Relaxed structures: Co3Ni

In Co3Ni, a fraction x of the Co atoms was replaced by Pt. Every composition used one cell of 8 atoms with 6 of these sites, and the atoms and the lattice relaxed.

Co3Ni (Pm-3m), spin-polarized, relaxed in N12 (VASP):
{"group": "Pm-3m", "cell": {"a": 3.469}, "sites": [["Co", "3c", 0, 0.5, 0.5], ["Ni", "1a", 0, 0, 0]]}

Co3Ni (Pm-3m), spin-polarized, relaxed in HSEsol (our DFT code):
{"group": "Pm-3m", "cell": {"a": 3.49}, "sites": [["Co", "3c", 0, 0.5, 0.5], ["Ni", "1a", 0, 0, 0]]}

Co5PtNi2 (I4/mmm), spin-polarized, relaxed in r2SCAN (our DFT code):
{"group": "I4/mmm", "cell": {"a": 5.015, "c": 7.261}, "sites": [["Co", "2a", 0, 0, 0], ["Co", "8f", 0.25, 0.25, 0.25], ["Ni", "4c", 0, 0.5, 0], ["Pt", "2b", 0, 0, 0.5]]}

Co5PtNi2 (I4/mmm), spin-polarized, relaxed in PBEsol (our DFT code):
{"group": "I4/mmm", "cell": {"a": 4.991, "c": 7.139}, "sites": [["Co", "2a", 0, 0, 0], ["Co", "8f", 0.25, 0.25, 0.25], ["Ni", "4c", 0, 0.5, 0], ["Pt", "2b", 0, 0, 0.5]]}

Co5PtNi2 (I4/mmm), spin-polarized, relaxed in N12 (VASP):
{"group": "I4/mmm", "cell": {"a": 4.994, "c": 7.151}, "sites": [["Co", "2a", 0, 0, 0], ["Co", "8f", 0.25, 0.25, 0.25], ["Ni", "4c", 0, 0.5, 0], ["Pt", "2b", 0, 0, 0.5]]}

Co5PtNi2 (I4/mmm), spin-polarized, relaxed in HSEsol (our DFT code):
{"group": "I4/mmm", "cell": {"a": 5.0, "c": 7.47}, "sites": [["Co", "2a", 0, 0, 0], ["Co", "8f", 0.25, 0.25, 0.25], ["Ni", "4c", 0, 0.5, 0], ["Pt", "2b", 0, 0, 0.5]]}

Co3Pt3Ni2 (Fmmm), spin-polarized, relaxed in PBEsol (our DFT code):
{"group": "Fmmm", "cell": {"a": 7.15, "b": 7.408, "c": 7.481}, "sites": [["Co", "4a", 0, 0, 0], ["Co", "8e", 0.25, 0.25, 0], ["Ni", "8d", 0.25, 0, 0.25], ["Pt", "4b", 0, 0, 0.5], ["Pt", "8c", 0, 0.25, 0.25]]}

Co3Pt3Ni2 (Fmmm), spin-polarized, relaxed in N12 (VASP):
{"group": "Fmmm", "cell": {"a": 7.15, "b": 7.414, "c": 7.495}, "sites": [["Co", "4a", 0, 0, 0], ["Co", "8e", 0.25, 0.25, 0], ["Ni", "8d", 0.25, 0, 0.25], ["Pt", "4b", 0, 0, 0.5], ["Pt", "8c", 0, 0.25, 0.25]]}

Co3Pt3Ni2 (Fmmm), spin-polarized, relaxed in HSEsol (our DFT code):
{"group": "Fmmm", "cell": {"a": 7.067, "b": 7.635, "c": 7.664}, "sites": [["Co", "4b", 0, 0, 0.5], ["Co", "8d", 0.25, 0, 0.25], ["Ni", "8e", 0.25, 0.25, 0], ["Pt", "4a", 0, 0, 0], ["Pt", "8c", 0, 0.25, 0.25]]}

Co3Pt3Ni2 (Fmmm), spin-polarized, relaxed in HSE06 (our DFT code):
{"group": "Fmmm", "cell": {"a": 7.249, "b": 7.595, "c": 7.82}, "sites": [["Co", "4a", 0, 0, 0], ["Co", "8e", 0.25, 0.25, 0], ["Ni", "8d", 0.25, 0, 0.25], ["Pt", "4b", 0, 0, 0.5], ["Pt", "8c", 0, 0.25, 0.25]]}

CoPt5Ni2 (I4/mmm), spin-polarized, relaxed in r2SCAN (our DFT code):
{"group": "I4/mmm", "cell": {"a": 5.429, "c": 7.537}, "sites": [["Co", "2a", 0, 0, 0], ["Ni", "4c", 0, 0.5, 0], ["Pt", "2b", 0, 0, 0.5], ["Pt", "8f", 0.25, 0.25, 0.25]]}

CoPt5Ni2 (I4/mmm), spin-polarized, relaxed in PBEsol (our DFT code):
{"group": "I4/mmm", "cell": {"a": 5.382, "c": 7.474}, "sites": [["Co", "2a", 0, 0, 0], ["Ni", "4c", 0, 0.5, 0], ["Pt", "2b", 0, 0, 0.5], ["Pt", "8f", 0.25, 0.25, 0.25]]}

CoPt5Ni2 (I4/mmm), spin-polarized, relaxed in N12 (VASP):
{"group": "I4/mmm", "cell": {"a": 5.393, "c": 7.476}, "sites": [["Co", "2a", 0, 0, 0], ["Ni", "4c", 0, 0.5, 0], ["Pt", "2b", 0, 0, 0.5], ["Pt", "8f", 0.25, 0.25, 0.25]]}

CoPt5Ni2 (I4/mmm), spin-polarized, relaxed in HSEsol (our DFT code):
{"group": "I4/mmm", "cell": {"a": 5.471, "c": 7.385}, "sites": [["Co", "2a", 0, 0, 0], ["Ni", "4c", 0, 0.5, 0], ["Pt", "2b", 0, 0, 0.5], ["Pt", "8f", 0.25, 0.25, 0.25]]}

Pt3Ni (Pm-3m), spin-polarized, relaxed in N12 (VASP):
{"group": "Pm-3m", "cell": {"a": 3.832}, "sites": [["Ni", "1a", 0, 0, 0], ["Pt", "3c", 0, 0.5, 0.5]]}

Pt3Ni (Pm-3m), spin-polarized, relaxed in HSEsol (our DFT code) (doubtful):
{"group": "Pm-3m", "cell": {"a": 3.823}, "sites": [["Ni", "1a", 0, 0, 0], ["Pt", "3c", 0, 0.5, 0.5]]}
